Lu3Co3Bi4 (I-43d)

The starting structure is that of Ho3Cu3Sb4 (I-43d), with Cu replaced by Co, Ho replaced by Lu, and Sb replaced by Bi.

VASP relaxed the atoms and the lattice in PBE, with PBE PAW potentials (Co, Lu_3, Bi), a 520 eV cutoff, Gaussian smearing of 0.1 eV and 4×4×4 k-points along the computed cell's own vectors. The spins are collinear and spin–orbit coupling is left out, so no moment has an orbital part. An atom's moment is the part within a sphere round it, so the atoms' moments needn't add up to the cell's. In a test, such moments on V to Ni lay typically 0.2 to 0.4 μB from measured ordered moments. In a test, a search of spin orders like the one below ended with antiparallel spins for three in four known antiferromagnets, and with parallel ones for seven in eight ferromagnets.

Computing times, on virtual CPUs of a shared Intel Xeon server
Method | k-points | Work | Runs | Total CPU time
PBE (VASP) | 4×4×4 | 1 cell of 20 atoms, relaxed | 5 | 8.2 h
A total includes any relaxation, mostly from another method's geometry, and further runs for band edges, spin states, other properties or references, whose cells and meshes can differ.

The PBE formation energy is against the pure elements, each relaxed by the same method, and has no fitted corrections. In a test on known compounds, such values lay typically 0.05 eV per atom from measured enthalpies, and over 0.18 in one case of ten. It doesn't show whether the crystal is stable against other compounds.

Net spin moment of the 20-atom cell: PBE gives 4.10 μB
Formation energy: PBE gives −0.288 eV/atom
Volume: PBE gives 22.30 Å³ per atom

In PBE the state given has parallel spins, and no gap or one of under 0.1 eV. Its spins started with sizes of 2.5 μB on Co. The crystal was first relaxed from a start with parallel spins, and two other patterns of signs were then tried at that geometry. The first state is the one given. The nearest other had antiparallel spins that cancel, and lay 8 meV per atom of Co above it. So small a difference leaves the true order open. The relaxation kept the symmetry of the atoms and their starting spins. Any distortions of under 0.02 Å were then averaged out.

The crystal is cubic, I-43d (No. 220), with a = 9.626 Å. These and the sites are of the conventional cell, and the computed one has 20 atoms.

Element | Site | Position | Spin moment in PBE (μB)
Co | 12a | 0, 1/4, 0.3750 | 0.59
Lu | 12b | 0, 1/4, 0.8750 | 0.01
Bi | 16c | 0.1784, 0.1784, 0.1784 | 0.03